Computed properties of Ta4Nb3WIr2 (Amm2)

This crystal was modelled from Ta2W2Ru (I4/mmm) by replacing Ru by Ir, then replacing 75% of the W by Nb in an ordered pattern.

How was it computed?
Our DFT code relaxed the cell in r2SCAN, with our DFT code's soft PAW datasets, plane waves to 500 eV, Gaussian smearing of 0.1 eV. A copy was also relaxed with the hybrid HSE06 (our DFT code), PBEsol (our DFT code) and the machine-learned potential MACE-MPA-0.

Computing times, on virtual CPUs of a shared AMD EPYC server
Method | k-points | One run
r2SCAN (our DFT code) | 7×7×7 | 2.1 min on 1 CPU
r2SCAN (VASP) | 7×7×7 | not given
PBEsol (our DFT code) | 7×7×7 | 85 s on 1 CPU
rMS-RPBEl (VASP) | 7×7×7 | not given
r2SCAN+rVV10+SOC (our DFT code) | 7×7×7 | 3.3 min on 2 CPUs
HSE06 (our DFT code) | 7×7×7 | 80 s on 12 CPUs
MACE-MPA-0 | n/a | under 1 s on 1 CPU
One run is the wall time to compute the 10-atom cell from scratch, at fixed geometry with those k-points, plus any analysis of its bands, orbitals and charges, which differs between methods.

HSE06 tends to make a metal's bands too wide and its moments too large, so a GGA is often nearer to measurement. The density of states is a broadened average over interpolated bands, and can be 20% or more from the value at the Fermi level itself.

Where are the atoms?
The crystal is orthorhombic (Amm2). Its primitive cell in POSCAR format:
Ta4Nb3WIr2
1.0
-3.2587 3.2587 0
-3.2596 -3.2596 0
-1.6298 -1.6298 7.9844
Ir Ta Nb W
2 4 3 1
Direct
0 0.9996 0.0008
0.5 0.5006 0.9989
0 0.5983 0.8033
0.5 0.0984 0.8033
0.5 0.9044 0.1913
0 0.4037 0.1925
0 0.7979 0.4041
0.5 0.2981 0.4037
0.5 0.6997 0.6005
0 0.1992 0.6015

What does the calculation predict?
Property | Method and value
Formation energy (eV/atom) | r2SCAN gives −0.312, HSE06 gives −0.359, PBEsol gives −0.276, MACE-MPA-0 gives −0.289
Volume per atom (Å³) | r2SCAN gives 16.96, HSE06 gives 16.86, PBEsol gives 16.65, MACE-MPA-0 gives 17.13
Bulk modulus (GPa) | PBEsol gives 246
Density of states within 0.4 eV of E_F (states/eV per atom) | r2SCAN gives 0.59, HSE06 gives 0.47, PBEsol gives 0.62

It has no band gap in r2SCAN. It has none in HSE06 either.

What is known of its stability?
At 0 K, MACE-MPA-0 finds it unstable, with imaginary vibration at the zone centre (down to 26i cm⁻¹). Its r2SCAN energy of mixing from Ta2W2Ir and Ta2Nb2Ir in the I4/mmm structure is −19 meV/atom.